Au2Ag3 (I4/mmm)

Au2Ag3 was built from Pt2Ag3 (R-3m) by replacing Pt by Au, then relaxing it anew from a structure of space group I4/mmm.

Method
Structure relaxed by r2SCAN in the program VASP. Relaxed separately: PBEsol (VASP), the machine-learned potential SevenNet-l3i5 and MS-PBEl (VASP).

Computing times, on virtual CPUs of a shared Intel Xeon server
Method | k-points | One run
r2SCAN (VASP) | 14×14×14 | 3.9 min on 2 CPUs
PBEsol (VASP) | 14×14×14 | 2.5 min on 1 CPU
SCAN (VASP) | 14×14×14 | 4.8 min on 2 CPUs
MS-PBEl (VASP) | 14×14×14 | 4.9 min on 2 CPUs
SevenNet-l3i5 | n/a | under 1 s on 1 CPU
One run is the wall time to compute the 5-atom cell from scratch, at fixed geometry with those k-points, plus any analysis of its bands, orbitals and charges, which differs between methods.

MS-PBEl is a meta-GGA “made simple”, meant for molecules on metals. The density of states is a broadened average over interpolated bands, and can be 20% or more from the value at the Fermi level itself.

Structure
data_Au2Ag3
_symmetry_space_group_name_H-M 'I4/mmm'
_symmetry_Int_Tables_number 139
_cell_length_a 2.908
_cell_length_b 2.908
_cell_length_c 20.559
_cell_angle_alpha 90
_cell_angle_beta 90
_cell_angle_gamma 90
loop_
_atom_site_label
_atom_site_fract_x
_atom_site_fract_y
_atom_site_fract_z
Ag1 0 0 0
Ag2 0 0 0.2004
Au1 0 0 0.3999

Stability
At 0 K, SevenNet-l3i5 finds no imaginary vibration in a supercell of 80 atoms.

Properties
Property | r2SCAN | PBEsol | SevenNet-l3i5 | MS-PBEl
Formation energy (eV/atom) | −0.064 | −0.050 | −0.038 | −0.056
Volume per atom (Å³) | 17.38 | 16.72 | 18.08 | 17.03
Bulk modulus (GPa) | n/a | n/a | 113 | n/a
Density of states at E_F (states/eV per atom) | 0.27 | 0.29 | n/a | 0.29

It has no band gap in r2SCAN.